Relaxed structures: HfTi3NbN5

Biaxial strain was applied to HfTi3NbN5 in the (0001) plane. Positive strain is tensile. The atoms and the rest of the lattice relaxed, so that the only stress is the imposed one.

HfTi3NbN5 (R3m), -1% biaxial strain in the (0001) plane, relaxed in PBE (VASP):
{"group": "R3m", "cell": {"a": 3.043, "c": 37.983}, "sites": [["Hf", "3a", 0, 0, 0.5995], ["N", "3a", 0, 0, 0.1025], ["N", "3a", 0, 0, 0.3016], ["N", "3a", 0, 0, 0.4994], ["N", "3a", 0, 0, 0.6988], ["N", "3a", 0, 0, 0.8974], ["Nb", "3a", 0, 0, 0.4006], ["Ti", "3a", 0, 0, 0.0011], ["Ti", "3a", 0, 0, 0.198], ["Ti", "3a", 0, 0, 0.8011]]}

HfTi3NbN5 (R3m), -0.5% biaxial strain in the (0001) plane, relaxed in PBE (VASP):
{"group": "R3m", "cell": {"a": 3.059, "c": 37.828}, "sites": [["Hf", "3a", 0, 0, 0.5995], ["N", "3a", 0, 0, 0.1024], ["N", "3a", 0, 0, 0.3015], ["N", "3a", 0, 0, 0.4994], ["N", "3a", 0, 0, 0.6989], ["N", "3a", 0, 0, 0.8975], ["Nb", "3a", 0, 0, 0.4005], ["Ti", "3a", 0, 0, 0.0012], ["Ti", "3a", 0, 0, 0.198], ["Ti", "3a", 0, 0, 0.8011]]}

HfTi3NbN5 (R3m), +0.5% biaxial strain in the (0001) plane, relaxed in PBE (VASP):
{"group": "R3m", "cell": {"a": 3.089, "c": 37.522}, "sites": [["Hf", "3a", 0, 0, 0.5994], ["N", "3a", 0, 0, 0.1022], ["N", "3a", 0, 0, 0.3014], ["N", "3a", 0, 0, 0.4994], ["N", "3a", 0, 0, 0.699], ["N", "3a", 0, 0, 0.8977], ["Nb", "3a", 0, 0, 0.4003], ["Ti", "3a", 0, 0, 0.0016], ["Ti", "3a", 0, 0, 0.1979], ["Ti", "3a", 0, 0, 0.8011]]}

HfTi3NbN5 (R3m), +1% biaxial strain in the (0001) plane, relaxed in PBE (VASP):
{"group": "R3m", "cell": {"a": 3.105, "c": 37.371}, "sites": [["Hf", "3a", 0, 0, 0.5994], ["N", "3a", 0, 0, 0.102], ["N", "3a", 0, 0, 0.3013], ["N", "3a", 0, 0, 0.4994], ["N", "3a", 0, 0, 0.699], ["N", "3a", 0, 0, 0.8978], ["Nb", "3a", 0, 0, 0.4003], ["Ti", "3a", 0, 0, 0.0017], ["Ti", "3a", 0, 0, 0.1979], ["Ti", "3a", 0, 0, 0.8012]]}

HfTi3NbN5 (R3m), +1% biaxial strain in the (0001) plane, other dimensions held, relaxed in PBE (VASP):
{"group": "R3m", "cell": {"a": 3.105, "c": 37.673}, "sites": [["Hf", "3a", 0, 0, 0.5994], ["N", "3a", 0, 0, 0.1021], ["N", "3a", 0, 0, 0.3013], ["N", "3a", 0, 0, 0.4994], ["N", "3a", 0, 0, 0.699], ["N", "3a", 0, 0, 0.8979], ["Nb", "3a", 0, 0, 0.4003], ["Ti", "3a", 0, 0, 0.0017], ["Ti", "3a", 0, 0, 0.1979], ["Ti", "3a", 0, 0, 0.8012]]}
